Computed properties of Zn4Si (I-42m)

Zn4Si was modelled from Au4Si (I-42m) by replacing Au by Zn.

The geometry is from r2SCAN (500 eV cutoff) under symmetry constraints. Values from the hybrid HSE06 follow a separate relaxation.

Computing times, on virtual CPUs of a shared AMD EPYC server
Method | k-points | One run
r2SCAN | 9×9×9 | 32 s on 1 CPU
r2SCAN+D3(BJ) | 9×9×9 | 24 s on 1 CPU
HSE06 | 7×7×7 | 55 s on 2 CPUs
One run is the wall time to compute the 5-atom cell from scratch, at fixed geometry with those k-points, plus any analysis of its bands, orbitals and charges, which differs between methods.

A machine-learned potential finds that this structure, once disturbed, distorts and gains at least 81 meV per atom. The plasma energy is the unscreened one, from the bands' slopes on the Fermi surface, which was sampled on a fine grid of its own, and not on the k-mesh. It is not the plasmon's energy, which is shifted by transitions between bands. Among metals that have been measured, Drude fits to optical data mostly come within 10% of such values for simple and noble metals. They are up to about 40% lower for transition metals and their compounds, and lower still for strongly correlated ones. The mean over directions is a root mean square. The product ρλ of resistivity and mean free path follows from the Fermi surface alone, which was sampled on a fine grid of its own, and not on the k-mesh. It assumes one mean free path λ for all electrons, and gives neither ρ nor λ by itself. The smaller it is, the less resistivity a thin film's or wire's surfaces add. As a guide to real films it is rough: among metals that have been measured, fits to resistivity against thickness match it for some, and are larger for most, at times tenfold. The mean over directions is a harmonic one. HSE06 tends to make a metal's bands too wide and its moments too large, so a GGA is often nearer to measurement.

data_Zn4Si
_symmetry_space_group_name_H-M 'I-42m'
_symmetry_Int_Tables_number 121
_cell_length_a 5.801
_cell_length_b 5.801
_cell_length_c 5.014
_cell_angle_alpha 90
_cell_angle_beta 90
_cell_angle_gamma 90
loop_
_atom_site_label
_atom_site_fract_x
_atom_site_fract_y
_atom_site_fract_z
Si1 0 0 0
Zn1 0.2942 0.2942 0.1393

At 0 K, r2SCAN finds it unstable, with imaginary vibration at the zone centre (down to 52i cm⁻¹). In r2SCAN it is unstable against its elements.

Method | Formation energy (eV/atom) | Volume per atom (Å³) | Drude plasma energy (mean over directions), in eV | Resistivity times mean free path, ρλ (mean over directions), in 10⁻¹⁶ Ω m²
r2SCAN | 0.307 | 16.87 | 6.96 | 11.1
HSE06 | 0.298 | 17.66 | n/a | n/a

It has no band gap in r2SCAN, and the states at the Fermi level are mainly Zn p, Zn s and Si p. It has none in HSE06 either.